Crystal record: BaAu2HfSe3S (P1)

BaAu2HfSe3S was built from BaAg2HfSe4 (I222) by replacing 25% of the Se by S in an ordered pattern, then replacing Ag by Au.

Our DFT code relaxed the cell in PBEsol, with our DFT code's soft PAW datasets, plane waves to 420 eV, Gaussian smearing of 0.02 eV. That geometry also served for the hybrid HSE06 (VASP). A copy was also relaxed with the machine-learned potential MACE-MPA-0.

Computing times, on virtual CPUs of a shared AMD EPYC server
Method | k-points | One run
PBEsol (our DFT code) | 4×5×5 | 88 s on 1 CPU
r2SCAN (our DFT code) | 4×5×5 | 72 s on 1 CPU
DD-RSH-CAM (our DFT code) | 3×3×3 | 2.5 min on 1 CPU
HSE06 (VASP) | 3×3×3 | not given
MACE-MPA-0 | n/a | under 1 s on 1 CPU
One run is the wall time to compute the 8-atom cell from scratch, at fixed geometry with those k-points, plus any analysis of its bands, orbitals and charges, which differs between methods. One run of DD-RSH-CAM (our DFT code) leaves out the run for its permittivity. Semilocal runs correct the energies, forces and stresses of HSE06 (VASP) for a coarse k-mesh, and a single run's time leaves them out.

The formation energy's elemental references include the S8 molecule. The HSE06 k-mesh is coarse, which can put its gap about 0.05 eV off.

{"space_group": "P1 (No. 1)", "abc_angstrom": [6.267, 6.592, 6.653], "angles": [75.1, 62.17, 61.82], "sites": [["S", "1a", 0.6248, 0.4911, 0.8625], ["Se", "1a", 0.0215, 0.8692, 0.4993], ["Se", "1a", 0.9775, 0.5199, 0.1265], ["Se", "1a", 0.3852, 0.1257, 0.5065], ["Au", "1a", 0.3453, 0.6525, 0.6713], ["Au", "1a", 0.6616, 0.3424, 0.3271], ["Ba", "1a", 0.496, 0.001, 0.998], ["Hf", "1a", 0.9881, 0.4983, 0.5089]]}

Property | PBEsol | HSE06 | MACE-MPA-0
Band gap (eV) | 0.96 | 1.61 | n/a
Formation energy (eV/atom) | −0.989 | n/a | −1.026
Volume per atom (Å³) | 26.75 | n/a | 30.12
Mean static permittivity | 15.2 | n/a | n/a
Bulk modulus (GPa) | 31 | n/a | 21

In PBEsol the gap is indirect; the valence edge is mainly Au s and Au d.

At 0 K, PBEsol finds no imaginary vibration at the zone centre.